Relaxed structures: NiAg7

In NiAg7, one Ag atom in 28 (next to 12 Ag) was replaced by Mg, Cu or Cd. All runs used one cell of 32 atoms, in which the atoms and the lattice relaxed.

NiAg7 (Fm-3m), relaxed in PBEsol:
{"group": "Fm-3m", "cell": {"a": 7.976}, "sites": [["Ag", "4b", 0, 0, 0.5], ["Ag", "24d", 0, 0.25, 0.25], ["Ni", "4a", 0, 0, 0]]}

NiAg7 (Fm-3m), relaxed in r2SCAN+rVV10:
{"group": "Fm-3m", "cell": {"a": 8.013}, "sites": [["Ag", "4b", 0, 0, 0.5], ["Ag", "24d", 0, 0.25, 0.25], ["Ni", "4a", 0, 0, 0]]}

Mg substituting for Ag (next to 12 Ag) in NiAg7 (Fm-3m), 1 in 28, relaxed in r2SCAN:
{"group": "Pm-3m", "cell": {"a": 8.066}, "sites": [["Ag", "3d", 0, 0, 0.5], ["Ag", "12i", 0, 0.2497, 0.2497], ["Ag", "12j", 0.2504, 0.2504, 0.5], ["Mg", "1b", 0.5, 0.5, 0.5], ["Ni", "1a", 0, 0, 0], ["Ni", "3c", 0, 0.5, 0.5]]}

Mg substituting for Ag (next to 12 Ag) in NiAg7 (Fm-3m), 1 in 28, relaxed in PBEsol:
{"group": "Pm-3m", "cell": {"a": 7.982}, "sites": [["Ag", "3d", 0, 0, 0.5], ["Ag", "12i", 0, 0.2497, 0.2497], ["Ag", "12j", 0.2503, 0.2503, 0.5], ["Mg", "1b", 0.5, 0.5, 0.5], ["Ni", "1a", 0, 0, 0], ["Ni", "3c", 0, 0.5, 0.5]]}

Mg substituting for Ag (next to 12 Ag) in NiAg7 (Fm-3m), 1 in 28, relaxed in r2SCAN+rVV10:
{"group": "Pm-3m", "cell": {"a": 8.016}, "sites": [["Ag", "3d", 0, 0, 0.5], ["Ag", "12i", 0, 0.2497, 0.2497], ["Ag", "12j", 0.2504, 0.2504, 0.5], ["Mg", "1b", 0.5, 0.5, 0.5], ["Ni", "1a", 0, 0, 0], ["Ni", "3c", 0, 0.5, 0.5]]}

Cu substituting for Ag (next to 12 Ag) in NiAg7 (Fm-3m), 1 in 28, relaxed in r2SCAN:
{"group": "Pm-3m", "cell": {"a": 8.035}, "sites": [["Ag", "3d", 0, 0, 0.5], ["Ag", "12i", 0, 0.2507, 0.2507], ["Ag", "12j", 0.2534, 0.2534, 0.5], ["Cu", "1b", 0.5, 0.5, 0.5], ["Ni", "1a", 0, 0, 0], ["Ni", "3c", 0, 0.5, 0.5]]}

Cu substituting for Ag (next to 12 Ag) in NiAg7 (Fm-3m), 1 in 28, relaxed in PBEsol:
{"group": "Pm-3m", "cell": {"a": 7.951}, "sites": [["Ag", "3d", 0, 0, 0.5], ["Ag", "12i", 0, 0.2507, 0.2507], ["Ag", "12j", 0.2531, 0.2531, 0.5], ["Cu", "1b", 0.5, 0.5, 0.5], ["Ni", "1a", 0, 0, 0], ["Ni", "3c", 0, 0.5, 0.5]]}

Cu substituting for Ag (next to 12 Ag) in NiAg7 (Fm-3m), 1 in 28, relaxed in r2SCAN+rVV10:
{"group": "Pm-3m", "cell": {"a": 7.985}, "sites": [["Ag", "3d", 0, 0, 0.5], ["Ag", "12i", 0, 0.2507, 0.2507], ["Ag", "12j", 0.2533, 0.2533, 0.5], ["Cu", "1b", 0.5, 0.5, 0.5], ["Ni", "1a", 0, 0, 0], ["Ni", "3c", 0, 0.5, 0.5]]}

Cd substituting for Ag (next to 12 Ag) in NiAg7 (Fm-3m), 1 in 28, relaxed in r2SCAN:
{"group": "Pm-3m", "cell": {"a": 8.078}, "sites": [["Ag", "3d", 0, 0, 0.5], ["Ag", "12i", 0, 0.2495, 0.2495], ["Ag", "12j", 0.2489, 0.2489, 0.5], ["Cd", "1b", 0.5, 0.5, 0.5], ["Ni", "1a", 0, 0, 0], ["Ni", "3c", 0, 0.5, 0.5]]}

Cd substituting for Ag (next to 12 Ag) in NiAg7 (Fm-3m), 1 in 28, relaxed in PBEsol:
{"group": "Pm-3m", "cell": {"a": 7.992}, "sites": [["Ag", "3d", 0, 0, 0.5], ["Ag", "12i", 0, 0.2495, 0.2495], ["Ag", "12j", 0.2489, 0.2489, 0.5], ["Cd", "1b", 0.5, 0.5, 0.5], ["Ni", "1a", 0, 0, 0], ["Ni", "3c", 0, 0.5, 0.5]]}

Cd substituting for Ag (next to 12 Ag) in NiAg7 (Fm-3m), 1 in 28, relaxed in r2SCAN+rVV10:
{"group": "Pm-3m", "cell": {"a": 8.027}, "sites": [["Ag", "3d", 0, 0, 0.5], ["Ag", "12i", 0, 0.2495, 0.2495], ["Ag", "12j", 0.2489, 0.2489, 0.5], ["Cd", "1b", 0.5, 0.5, 0.5], ["Ni", "1a", 0, 0, 0], ["Ni", "3c", 0, 0.5, 0.5]]}
